Orthorhombic Mo5C2P3 from first principles

This crystal was derived from Mo5C2N3 (Amm2; itself made from MoN by substitution) by replacing N by P.

Method
The geometry is from r2SCAN (our DFT code, 500 eV cutoff) under symmetry constraints. Values from PBEsol (our DFT code) and the machine-learned potential PET-MAD-S 1.6 follow a separate relaxation.

Computing times, on virtual CPUs of a shared Intel Xeon (Granite Rapids) server
Method | k-points | One run
r2SCAN (our DFT code) | 11×10×10 | 3.4 min on 4 CPUs
r2SCAN (VASP) | 11×10×10 | not given
PBEsol (our DFT code) | 11×10×10 | 2.9 min on 2 CPUs
r2SCAN+D3(BJ) (our DFT code) | 11×10×10 | 2.8 min on 2 CPUs
PET-MAD-S 1.6 | n/a | under 1 s on 1 CPU
One run is the wall time to compute the 10-atom cell from scratch, at fixed geometry with those k-points, plus any analysis of its bands, orbitals and charges, which differs between methods.

The formation energy's elemental references include diamond-cubic C and orthorhombic P. The density of states is a broadened average over interpolated bands, and can be 20% or more from the value at the Fermi level itself.

Structure
data_Mo5C2P3
_symmetry_space_group_name_H-M 'Amm2'
_symmetry_Int_Tables_number 38
_cell_length_a 3.02
_cell_length_b 3.102
_cell_length_c 27.318
_cell_angle_alpha 90
_cell_angle_beta 90
_cell_angle_gamma 90
loop_
_atom_site_label
_atom_site_fract_x
_atom_site_fract_y
_atom_site_fract_z
C1 0.5 0 0.5285
C2 0.5 0 0.9387
P1 0.5 0 0.1268
P2 0.5 0 0.7339
P3 0.5 0 0.3412
Mo1 0 0 0.999
Mo2 0 0 0.588
Mo3 0 0 0.1968
Mo4 0 0 0.8031
Mo5 0 0 0.4107

Stability
At 0 K, PET-MAD-S 1.6 finds no imaginary vibration in a supercell of 40 atoms.

Properties
Formation energy (eV/atom): r2SCAN gives −0.370, PBEsol gives −0.412
Volume per atom (Å³): r2SCAN gives 12.80, PBEsol gives 12.56, PET-MAD-S 1.6 gives 12.81
Bulk modulus (GPa): PET-MAD-S 1.6 gives 237
Density of states at E_F (states/eV per atom): r2SCAN gives 0.37, PBEsol gives 0.37

It has no band gap in r2SCAN, and the states at the Fermi level are mainly Mo d.